Relaxed structures: Pd4SiP

Films of Pd4SiP with (110) faces were cut to different thicknesses. Each has the bulk's composition, and bare surfaces. The in-plane lattice was held at the bulk's, and all atoms relaxed.

Pd4SiP (I41/amd), relaxed in PBEsol (VASP):
{"group": "I4_1/amd", "origin": 2, "cell": {"a": 5.649, "c": 11.321}, "sites": [["P", "4a", 0, 0.25, 0.875], ["Pd", "16f", 0.2483, 0, 0], ["Si", "4b", 0, 0.25, 0.375]]}

The (110) surface of Pd4SiP (I41/amd), 4.0 Å film, relaxed in r2SCAN (VASP):
12
Lattice="6.9747 0.0032 0 -2.3353 6.5721 0 0 0 15.0109" pbc="T T F"
Si 0 0 6.548
Pd 2.268 0.869 6.585
Pd 0.053 2.434 6.564
P 2.32 3.288 6.582
Pd 4.587 4.141 6.564
Pd 2.371 5.706 6.585
P 3.487 0.002 8.428
Pd 5.754 0.855 8.447
Pd 3.539 2.42 8.426
Pd 1.101 4.155 8.426
Pd -1.115 5.72 8.447
Si -1.168 3.286 8.463

The (110) surface of Pd4SiP (I41/amd), 4.0 Å film, relaxed in PBEsol (VASP):
12
Lattice="6.928 0.0003 0 -2.3224 6.5271 0 0 0 15.0109" pbc="T T F"
Si 0 0 6.535
Pd 2.262 0.866 6.581
Pd 0.055 2.424 6.577
P 2.303 3.264 6.587
Pd 4.55 4.103 6.577
Pd 2.344 5.661 6.581
P 3.464 0 8.424
Pd 5.711 0.84 8.434
Pd 3.505 2.398 8.43
Pd 1.101 4.13 8.43
Pd -1.106 5.688 8.434
Si -1.161 3.264 8.476

The (110) surface of Pd4SiP (I41/amd), 6.0 Å film, relaxed in r2SCAN (VASP):
18
Lattice="6.9747 0.0032 0 -2.3353 6.5721 0 0 0 17.008" pbc="T T F"
Si 0 0 6.541
P 2.32 3.288 6.515
Pd 0.057 2.43 6.599
Pd 4.582 4.145 6.599
Pd 2.262 0.872 6.651
Pd 2.377 5.703 6.651
P 3.487 0.002 8.504
Pd 5.793 0.842 8.511
Pd 3.506 2.456 8.497
Si -1.168 3.286 8.504
Pd 1.133 4.12 8.497
Pd -1.154 5.733 8.511
Pd 2.257 0.864 10.357
Pd 0.05 2.419 10.409
Pd 4.59 4.156 10.409
Pd 2.383 5.711 10.357
P 0 0 10.493
Si 2.32 3.288 10.467

The (110) surface of Pd4SiP (I41/amd), 6.0 Å film, relaxed in PBEsol (VASP):
18
Lattice="6.928 0.0003 0 -2.3224 6.5271 0 0 0 17.008" pbc="T T F"
Si 0 0 6.528
P 2.303 3.264 6.529
Pd 0.064 2.417 6.611
Pd 4.542 4.11 6.611
Pd 2.255 0.869 6.659
Pd 2.351 5.658 6.659
P 3.464 0 8.504
Pd 5.754 0.829 8.503
Pd 3.478 2.436 8.505
Si -1.161 3.264 8.504
Pd 1.128 4.092 8.505
Pd -1.149 5.698 8.503
Pd 2.24 0.848 10.349
Pd 2.366 5.679 10.349
Pd 0.047 2.394 10.397
Pd 4.559 4.134 10.397
P 0 0 10.479
Si 2.303 3.264 10.48

The (110) surface of Pd4SiP (I41/amd), 8.0 Å film, relaxed in r2SCAN (VASP):
24
Lattice="6.9747 0.0032 0 -2.3353 6.5721 0 0 0 19.0051" pbc="T T F"
Si 0 0 6.517
P 2.32 3.288 6.451
Pd 2.239 0.882 6.619
Pd 0.047 2.427 6.592
Pd 4.593 4.148 6.592
Pd 2.4 5.694 6.619
P 3.487 0.002 8.408
Pd 5.807 0.827 8.543
Pd 3.487 2.46 8.511
Si -1.168 3.286 8.478
Pd 1.152 4.116 8.511
Pd -1.168 5.748 8.543
Pd 2.32 0.825 10.462
Pd 0 2.458 10.494
Si 2.32 3.288 10.527
Pd 4.639 4.117 10.494
Pd 2.319 5.75 10.462
P 0 0 10.598
Pd 5.727 0.883 12.386
Pd 3.534 2.429 12.413
Pd 1.106 4.146 12.413
Pd -1.087 5.692 12.386
Si 3.487 0.002 12.488
P -1.168 3.286 12.554

The (110) surface of Pd4SiP (I41/amd), 8.0 Å film, relaxed in PBEsol (VASP):
24
Lattice="6.928 0.0003 0 -2.3224 6.5271 0 0 0 19.0051" pbc="T T F"
Si 0 0 6.513
P 2.303 3.264 6.473
Pd 2.236 0.874 6.637
Pd 0.056 2.412 6.611
Pd 4.55 4.115 6.611
Pd 2.369 5.653 6.637
P 3.464 0 8.43
Pd 5.768 0.814 8.547
Pd 3.46 2.439 8.519
Si -1.161 3.264 8.48
Pd 1.146 4.089 8.519
Pd -1.162 5.714 8.547
Pd 2.304 0.813 10.459
Pd -0.004 2.439 10.486
Si 2.303 3.264 10.525
Pd 4.61 4.089 10.486
Pd 2.302 5.714 10.459
P 0 0 10.576
Pd 5.7 0.874 12.368
Pd 3.52 2.412 12.394
Pd 1.086 4.115 12.394
Pd -1.095 5.653 12.368
Si 3.464 0 12.492
P -1.161 3.264 12.532
